Relaxed structures: BaMg4Si3

One point defect at a time was put into BaMg4Si3: Si vacancy (8-fold site); Mg interstitial. The perfect cell has 32 atoms. Its lattice was held, and the atoms relaxed.

A neutral Si vacancy (8-fold site) in BaMg4Si3 (P4/mmm), 32-atom cell, relaxed in PBE (VASP):
{"group": "I4/mmm", "cell": {"a": 9.252, "c": 17.209}, "sites": [["Ba", "4d", 0, 0.5, 0.25], ["Ba", "4e", 0, 0, 0.252], ["Mg", "16n", 0, 0.2471, 0.0902], ["Mg", "16n", 0, 0.2516, 0.4094], ["Si", "2b", 0, 0, 0.5], ["Si", "4c", 0, 0.5, 0], ["Si", "16m", 0.2494, 0.2494, 0.1787]]}

A neutral Mg interstitial in BaMg4Si3 (P4/mmm), 32-atom cell, relaxed in PBE (VASP):
{"group": "I4/mmm", "cell": {"a": 9.252, "c": 17.209}, "sites": [["Ba", "8f", 0.25, 0.25, 0.25], ["Mg", "2b", 0, 0, 0.5], ["Mg", "16n", 0, 0.2468, 0.091], ["Mg", "16n", 0, 0.262, 0.4063], ["Si", "4e", 0, 0, 0.1807], ["Si", "4e", 0, 0, 0.3271], ["Si", "8g", 0, 0.5, 0.1797], ["Si", "8h", 0.2474, 0.2474, 0.5]]}
